Relaxed structures: HfZr2TiN2

In HfZr2TiN2, every Hf atom was replaced by Nb, Mo or Ta. Each began in the structure of HfZr2TiN2, and the atoms and the lattice relaxed within its symmetry.

HfZr2TiN2 (Amm2), relaxed in WC (GPAW):
{"group": "Amm2", "cell": {"a": 3.2, "b": 7.6, "c": 7.243}, "sites": [["Hf", "2b", 0.5, 0, 0.2021], ["N", "2a", 0, 0, 0.9872], ["N", "2b", 0.5, 0, 0.5084], ["Ti", "2b", 0.5, 0, 0.799], ["Zr", "4d", 0, 0.2057, 0.5016]]}

HfZr2TiN2 (Amm2), relaxed in SCAN (VASP):
{"group": "Amm2", "cell": {"a": 3.215, "b": 7.667, "c": 7.241}, "sites": [["Hf", "2b", 0.5, 0, 0.2016], ["N", "2a", 0, 0, 0.9895], ["N", "2b", 0.5, 0, 0.5068], ["Ti", "2b", 0.5, 0, 0.7988], ["Zr", "4d", 0, 0.2062, 0.5017]]}

HfZr2TiN2 (Amm2), relaxed in mBEEF (VASP):
{"group": "Amm2", "cell": {"a": 3.206, "b": 7.649, "c": 7.227}, "sites": [["Hf", "2b", 0.5, 0, 0.2016], ["N", "2a", 0, 0, 0.9893], ["N", "2b", 0.5, 0, 0.507], ["Ti", "2b", 0.5, 0, 0.7989], ["Zr", "4d", 0, 0.206, 0.5016]]}

NbZr2TiN2 (Amm2), relaxed in PBEsol (VASP):
{"group": "Amm2", "cell": {"a": 3.159, "b": 7.62, "c": 7.07}, "sites": [["N", "2a", 0, 0, 0.9906], ["N", "2b", 0.5, 0, 0.5067], ["Nb", "2b", 0.5, 0, 0.2019], ["Ti", "2b", 0.5, 0, 0.7998], ["Zr", "4d", 0, 0.208, 0.5005]]}

NbZr2TiN2 (Amm2), relaxed in mBEEF (VASP):
{"group": "Amm2", "cell": {"a": 3.172, "b": 7.643, "c": 7.089}, "sites": [["N", "2a", 0, 0, 0.9899], ["N", "2b", 0.5, 0, 0.5072], ["Nb", "2b", 0.5, 0, 0.2024], ["Ti", "2b", 0.5, 0, 0.7998], ["Zr", "4d", 0, 0.2085, 0.5003]]}

MoZr2TiN2 (Amm2), relaxed in PBEsol (VASP):
{"group": "Amm2", "cell": {"a": 3.141, "b": 7.618, "c": 6.905}, "sites": [["Mo", "2b", 0.5, 0, 0.2026], ["N", "2a", 0, 0, 0.995], ["N", "2b", 0.5, 0, 0.5047], ["Ti", "2b", 0.5, 0, 0.7995], ["Zr", "4d", 0, 0.21, 0.4991]]}

MoZr2TiN2 (Amm2), relaxed in mBEEF (VASP):
{"group": "Amm2", "cell": {"a": 3.169, "b": 7.611, "c": 6.917}, "sites": [["Mo", "2b", 0.5, 0, 0.2035], ["N", "2a", 0, 0, 0.9937], ["N", "2b", 0.5, 0, 0.5054], ["Ti", "2b", 0.5, 0, 0.7986], ["Zr", "4d", 0, 0.2109, 0.4993]]}

TaZr2TiN2 (Amm2), relaxed in PBEsol (VASP):
{"group": "Amm2", "cell": {"a": 3.15, "b": 7.645, "c": 7.055}, "sites": [["N", "2a", 0, 0, 0.9922], ["N", "2b", 0.5, 0, 0.5055], ["Ta", "2b", 0.5, 0, 0.2021], ["Ti", "2b", 0.5, 0, 0.7996], ["Zr", "4d", 0, 0.208, 0.5003]]}

TaZr2TiN2 (Amm2), relaxed in WC (GPAW):
{"group": "Amm2", "cell": {"a": 3.152, "b": 7.628, "c": 7.071}, "sites": [["N", "2a", 0, 0, 0.9924], ["N", "2b", 0.5, 0, 0.5054], ["Ta", "2b", 0.5, 0, 0.2023], ["Ti", "2b", 0.5, 0, 0.7994], ["Zr", "4d", 0, 0.2079, 0.5003]]}

TaZr2TiN2 (Amm2), relaxed in SCAN (VASP):
{"group": "Amm2", "cell": {"a": 3.167, "b": 7.698, "c": 7.075}, "sites": [["N", "2a", 0, 0, 0.9929], ["N", "2b", 0.5, 0, 0.5047], ["Ta", "2b", 0.5, 0, 0.202], ["Ti", "2b", 0.5, 0, 0.7999], ["Zr", "4d", 0, 0.2087, 0.5002]]}

TaZr2TiN2 (Amm2), relaxed in mBEEF (VASP):
{"group": "Amm2", "cell": {"a": 3.158, "b": 7.679, "c": 7.05}, "sites": [["N", "2a", 0, 0, 0.9931], ["N", "2b", 0.5, 0, 0.5049], ["Ta", "2b", 0.5, 0, 0.2021], ["Ti", "2b", 0.5, 0, 0.7996], ["Zr", "4d", 0, 0.2087, 0.5002]]}

NbZr2TiN2 (Amm2), held on the lattice of HfZr2TiN2, relaxed in r2SCAN (VASP):
{"group": "Amm2", "cell": {"a": 3.222, "b": 7.676, "c": 7.268}, "sites": [["N", "2a", 0, 0, 0.9899], ["N", "2b", 0.5, 0, 0.507], ["Nb", "2b", 0.5, 0, 0.202], ["Ti", "2b", 0.5, 0, 0.8012], ["Zr", "4d", 0, 0.2075, 0.5]]}

NbZr2TiN2 (Amm2), held on the lattice of HfZr2TiN2, relaxed in PBEsol (VASP):
{"group": "Amm2", "cell": {"a": 3.197, "b": 7.618, "c": 7.215}, "sites": [["N", "2a", 0, 0, 0.9913], ["N", "2b", 0.5, 0, 0.5061], ["Nb", "2b", 0.5, 0, 0.2014], ["Ti", "2b", 0.5, 0, 0.8008], ["Zr", "4d", 0, 0.207, 0.5002]]}

NbZr2TiN2 (Amm2), held on the lattice of HfZr2TiN2, relaxed in mBEEF (VASP):
{"group": "Amm2", "cell": {"a": 3.206, "b": 7.651, "c": 7.228}, "sites": [["N", "2a", 0, 0, 0.9904], ["N", "2b", 0.5, 0, 0.5067], ["Nb", "2b", 0.5, 0, 0.202], ["Ti", "2b", 0.5, 0, 0.8008], ["Zr", "4d", 0, 0.2075, 0.5001]]}
